Relaxed structures: MgPt2Al

One point defect at a time was put into MgPt2Al: Al vacancy; Pt vacancy. The perfect cell has 32 atoms. Its lattice was held, and the atoms relaxed.

MgPt2Al (I4/mmm), relaxed in PBEsol (our DFT code):
{"group": "I4/mmm", "cell": {"a": 4.076, "c": 7.052}, "sites": [["Al", "2b", 0, 0, 0.5], ["Mg", "2a", 0, 0, 0], ["Pt", "4d", 0, 0.5, 0.25]]}

MgPt2Al (I4/mmm), relaxed in TM (VASP):
{"group": "I4/mmm", "cell": {"a": 4.071, "c": 7.04}, "sites": [["Al", "2b", 0, 0, 0.5], ["Mg", "2a", 0, 0, 0], ["Pt", "4d", 0, 0.5, 0.25]]}

A neutral Al vacancy in MgPt2Al (I4/mmm), 32-atom cell, relaxed in r2SCAN (our DFT code):
{"group": "I4/mmm", "cell": {"a": 8.188, "c": 14.085}, "sites": [["Al", "2b", 0, 0, 0.5], ["Al", "4c", 0, 0.5, 0], ["Al", "8f", 0.25, 0.25, 0.25], ["Mg", "4d", 0, 0.5, 0.25], ["Mg", "4e", 0, 0, 0.2556], ["Mg", "8h", 0.2315, 0.2315, 0], ["Pt", "16n", 0, 0.2508, 0.1336], ["Pt", "16n", 0, 0.2508, 0.3805]]}

A neutral Al vacancy in MgPt2Al (I4/mmm), 32-atom cell, relaxed in PBEsol (our DFT code):
{"group": "I4/mmm", "cell": {"a": 8.153, "c": 14.105}, "sites": [["Al", "2b", 0, 0, 0.5], ["Al", "4c", 0, 0.5, 0], ["Al", "8f", 0.25, 0.25, 0.25], ["Mg", "4d", 0, 0.5, 0.25], ["Mg", "4e", 0, 0, 0.2556], ["Mg", "8h", 0.2312, 0.2312, 0], ["Pt", "16n", 0, 0.2505, 0.1334], ["Pt", "16n", 0, 0.2509, 0.3805]]}

A neutral Al vacancy in MgPt2Al (I4/mmm), 32-atom cell, relaxed in TM (VASP):
{"group": "I4/mmm", "cell": {"a": 8.142, "c": 14.081}, "sites": [["Al", "2b", 0, 0, 0.5], ["Al", "4c", 0, 0.5, 0], ["Al", "8f", 0.25, 0.25, 0.25], ["Mg", "4d", 0, 0.5, 0.25], ["Mg", "4e", 0, 0, 0.2551], ["Mg", "8h", 0.233, 0.233, 0], ["Pt", "16n", 0, 0.2505, 0.1326], ["Pt", "16n", 0, 0.2507, 0.38]]}

A neutral Pt vacancy in MgPt2Al (I4/mmm), 32-atom cell, relaxed in r2SCAN (our DFT code):
{"group": "I-4m2", "cell": {"a": 8.188, "c": 14.085}, "sites": [["Al", "8i", 0, 0.2524, 0.6256], ["Al", "8i", 0, 0.2549, 0.1244], ["Mg", "8i", 0, 0.2395, 0.8825], ["Mg", "8i", 0, 0.2467, 0.374], ["Pt", "2b", 0, 0, 0.5], ["Pt", "2c", 0, 0.5, 0.25], ["Pt", "2d", 0, 0.5, 0.75], ["Pt", "4e", 0, 0, 0.2455], ["Pt", "4f", 0, 0.5, 0.0002], ["Pt", "8g", 0.2481, 0.2481, 0.5], ["Pt", "8h", 0.2483, 0.2517, 0.75]]}

A neutral Pt vacancy in MgPt2Al (I4/mmm), 32-atom cell, relaxed in PBEsol (our DFT code):
{"group": "I-4m2", "cell": {"a": 8.153, "c": 14.105}, "sites": [["Al", "8i", 0, 0.2526, 0.6258], ["Al", "8i", 0, 0.2549, 0.1243], ["Mg", "8i", 0, 0.2387, 0.8825], ["Mg", "8i", 0, 0.2469, 0.374], ["Pt", "2b", 0, 0, 0.5], ["Pt", "2c", 0, 0.5, 0.25], ["Pt", "2d", 0, 0.5, 0.75], ["Pt", "4e", 0, 0, 0.2462], ["Pt", "4f", 0, 0.5, 0], ["Pt", "8g", 0.2476, 0.2476, 0.5], ["Pt", "8h", 0.2483, 0.2517, 0.75]]}

A neutral Pt vacancy in MgPt2Al (I4/mmm), 32-atom cell, relaxed in TM (VASP):
{"group": "I-4m2", "cell": {"a": 8.142, "c": 14.081}, "sites": [["Al", "8i", 0, 0.2524, 0.6257], ["Al", "8i", 0, 0.2542, 0.1241], ["Mg", "8i", 0, 0.2385, 0.8822], ["Mg", "8i", 0, 0.2475, 0.3741], ["Pt", "2b", 0, 0, 0.5], ["Pt", "2c", 0, 0.5, 0.25], ["Pt", "2d", 0, 0.5, 0.75], ["Pt", "4e", 0, 0, 0.2472], ["Pt", "4f", 0, 0.5, 0.5002], ["Pt", "8g", 0.2477, 0.2477, 0.5], ["Pt", "8h", 0.2484, 0.2516, 0.75]]}
